Relaxed structures: Hf3S4Se2

Sheets with different numbers of (001) layers were taken from layered Hf3S4Se2, stacked as in the bulk. Indices refer to the conventional cell of the ordered crystal (C2/m). On the hexagonal axes of the simpler crystal in which S and Se aren't told apart, (001) is of the type {0001}. Each sheet stands free in vacuum, and its atoms and in-plane lattice relaxed.

Hf3S4Se2 (C2/m), relaxed in PBE+D3(BJ) (VASP):
{"group": "C2/m", "cell": {"a": 18.876, "b": 3.638, "c": 5.902, "beta": 90.88}, "sites": [["Hf", "2a", 0, 0, 0], ["Hf", "4i", 0.1682, 0.5, 0.9992], ["S", "4i", 0.1108, 0, 0.7597], ["S", "4i", 0.2239, 0, 0.2466], ["Se", "4i", 0.0571, 0.5, 0.2744]]}

A sheet of Hf3S4Se2 (C2/m), 1 layer, relaxed in PBE+D3(BJ) (VASP):
9
Lattice="9.643 -0.0003 0 -0.6909 3.5845 0 0 0 16.2417" pbc="T T F"
Se 8.268 1.593 6.49
S 2.079 0.401 6.71
S 4.806 2.785 6.672
Hf 0 0 8.121
Hf 6.175 1.19 8.119
Hf 2.777 2.394 8.123
S 6.873 3.184 9.532
S 4.147 0.799 9.57
Se 0.685 1.991 9.752

A sheet of Hf3S4Se2 (C2/m), 2 layers, relaxed in PBE+D3(BJ) (VASP):
18
Lattice="9.627 -0.0002 0 -0.6897 3.5784 0 0 0 22.1307" pbc="T T F"
Se 8.243 1.589 6.462
S 2.085 0.402 6.686
S 4.802 2.781 6.659
Hf 0.002 0 8.086
Hf 6.164 1.188 8.111
Hf 2.776 2.391 8.107
S 6.87 3.18 9.517
S 4.138 0.798 9.563
Se 0.681 1.987 9.714
Se 8.17 1.575 12.417
S 1.981 0.382 12.613
S 4.713 2.764 12.568
Hf 6.075 1.171 14.023
Hf 2.687 2.373 14.019
Hf 8.849 3.561 14.045
S 6.766 3.16 15.445
S 4.048 0.78 15.472
Se 0.608 1.973 15.669
